Cubic Zr3Fe3C from first principles

The starting structure is Materials Project mp-1193698.

VASP relaxed the atoms and the lattice in PBE, with PBE PAW potentials (C, Fe_pv, Zr_sv), a 520 eV cutoff, Gaussian smearing of 0.1 eV and 4×4×4 k-points along the computed cell's own vectors. The spins are collinear and spin–orbit coupling is left out, so no moment has an orbital part. An atom's moment is the part within a sphere round it, so the atoms' moments needn't add up to the cell's. In a test, such moments on V to Ni lay typically 0.2 to 0.4 μB from measured ordered moments. In a test, a search of spin orders like the one below ended with antiparallel spins for three in four known antiferromagnets, and with parallel ones for seven in eight ferromagnets.

Computing times, on virtual CPUs of a shared server
Method | k-points | Work | Runs | Total CPU time
PBE (VASP) | 4×4×4 | 1 cell of 28 atoms, relaxed | 4 | 22 h
A total includes any relaxation, mostly from another method's geometry, and further runs for band edges, spin states, other properties or references, whose cells and meshes can differ.

The PBE formation energy is against the pure elements, each relaxed by the same method, and has no fitted corrections. In a test on known compounds, such values lay typically 0.05 eV per atom from measured enthalpies, and over 0.18 in one case of ten. It doesn't show whether the crystal is stable against other compounds.

The crystal is cubic, Fd-3m (No. 227, origin choice 1), with a = 11.914 Å. These and the sites are of the conventional cell, and the computed one has 28 atoms.

Element | Site | Position | Spin moment in PBE (μB)
C | 16d | 0.1250, 0.1250, 0.6250 | 0.02
Fe | 16c | 0.1250, 0.1250, 0.1250 | 2.12
Fe | 32e | 0.1744, 0.1744, 0.3256 | 1.95
Zr | 48f | 0, 0, 0.3023 | −0.28

Net spin moment of the 28-atom cell: PBE gives 18.11 μB
Formation energy: PBE gives −0.356 eV/atom
Volume: PBE gives 15.10 Å³ per atom

In PBE the state given has parallel spins, and no gap or one of under 0.1 eV. Its spins started with sizes of 3 μB on Fe. The crystal was first relaxed from a start with parallel spins, and two other patterns of signs were then tried at that geometry. The first state is the one given. The nearest other had antiparallel spins that cancel, and lay 141 meV per atom of Fe above it. An order that wasn't tried may lie lower. The relaxation kept the symmetry of the atoms and their starting spins. Any distortions of under 0.02 Å were then averaged out.